Relaxed structures: AgInO2

In AgInO2, a fraction x of the O atoms was replaced by S. Every composition used one cell of 8 atoms with 4 of these sites, and the atoms and the lattice relaxed.

AgInO2 (started in R-3m), relaxed in PBE0 (our DFT code):
{"group": "C2/m", "cell": {"a": 5.706, "b": 3.294, "c": 6.577, "beta": 106.8}, "sites": [["Ag", "2a", 0, 0, 0], ["In", "2d", 0, 0.5, 0.5], ["O", "4i", 0.1103, 0, 0.3308]]}

Ag2In2SO3 (Pm), relaxed in r2SCAN (our DFT code):
{"group": "Pm", "cell": {"a": 5.808, "b": 3.43, "c": 6.765, "beta": 109.31}, "sites": [["Ag", "1a", 0.0108, 0, 0.979], ["Ag", "1b", 0.6194, 0.5, 0.9995], ["In", "1a", 0.9667, 0, 0.4807], ["In", "1b", 0.4797, 0.5, 0.4863], ["O", "1a", 0.238, 0, 0.3228], ["O", "1a", 0.7026, 0, 0.6504], ["O", "1b", 0.7576, 0.5, 0.3318], ["S", "1b", 0.2251, 0.5, 0.7493]]}

AgInSO (P2/m), unstable to distortion according to a learned potential, relaxed in GAM (VASP):
{"group": "P2/m", "cell": {"a": 6.133, "b": 3.602, "c": 6.994, "beta": 97.52}, "sites": [["Ag", "1a", 0, 0, 0], ["Ag", "1e", 0.5, 0.5, 0], ["In", "1c", 0, 0, 0.5], ["In", "1h", 0.5, 0.5, 0.5], ["O", "2n", 0.1989, 0.5, 0.621], ["S", "2m", 0.3176, 0, 0.2435]]}

AgInSO (P2/m), unstable to distortion according to a learned potential, relaxed in r2SCAN (our DFT code):
{"group": "P2/m", "cell": {"a": 5.948, "b": 3.522, "c": 6.778, "beta": 95.79}, "sites": [["Ag", "1a", 0, 0, 0], ["Ag", "1e", 0.5, 0.5, 0], ["In", "1c", 0, 0, 0.5], ["In", "1h", 0.5, 0.5, 0.5], ["O", "2n", 0.1941, 0.5, 0.6276], ["S", "2m", 0.3214, 0, 0.2393]]}

AgInSO (P2/m), unstable to distortion according to a learned potential, relaxed in PBE0 (our DFT code):
{"group": "P2/m", "cell": {"a": 5.95, "b": 3.52, "c": 6.823, "beta": 96.0}, "sites": [["Ag", "1a", 0, 0, 0], ["Ag", "1e", 0.5, 0.5, 0], ["In", "1c", 0, 0, 0.5], ["In", "1h", 0.5, 0.5, 0.5], ["O", "2n", 0.1948, 0.5, 0.6231], ["S", "2m", 0.3195, 0, 0.2414]]}

AgInSO (P2/m), unstable to distortion according to a learned potential, relaxed in HSE06 (VASP):
{"group": "P2/m", "cell": {"a": 5.959, "b": 3.525, "c": 6.81, "beta": 96.04}, "sites": [["Ag", "1a", 0, 0, 0], ["Ag", "1e", 0.5, 0.5, 0], ["In", "1c", 0, 0, 0.5], ["In", "1h", 0.5, 0.5, 0.5], ["O", "2n", 0.1947, 0.5, 0.6241], ["S", "2m", 0.3195, 0, 0.2413]]}

Ag2In2S3O (Pm), relaxed in r2SCAN (our DFT code):
{"group": "Pm", "cell": {"a": 6.441, "b": 3.69, "c": 6.881, "beta": 95.69}, "sites": [["Ag", "1a", 0.012, 0, 0.0392], ["Ag", "1b", 0.6662, 0.5, 0.9406], ["In", "1a", 0.4422, 0, 0.4804], ["In", "1b", 0.9834, 0.5, 0.4866], ["O", "1a", 0.114, 0, 0.3462], ["S", "1a", 0.8326, 0, 0.7161], ["S", "1b", 0.3286, 0.5, 0.7042], ["S", "1b", 0.6212, 0.5, 0.2867]]}

AgInS2 (C2/m), relaxed in PBEsol (our DFT code):
{"group": "C2/m", "cell": {"a": 6.645, "b": 3.835, "c": 7.72, "beta": 106.56}, "sites": [["Ag", "2a", 0, 0, 0], ["In", "2d", 0, 0.5, 0.5], ["S", "4i", 0.1047, 0, 0.313]]}

AgInS2 (C2/m), relaxed in PBE0 (our DFT code):
{"group": "C2/m", "cell": {"a": 6.696, "b": 3.866, "c": 7.794, "beta": 106.71}, "sites": [["Ag", "2a", 0, 0, 0], ["In", "2d", 0, 0.5, 0.5], ["S", "4i", 0.105, 0, 0.3157]]}
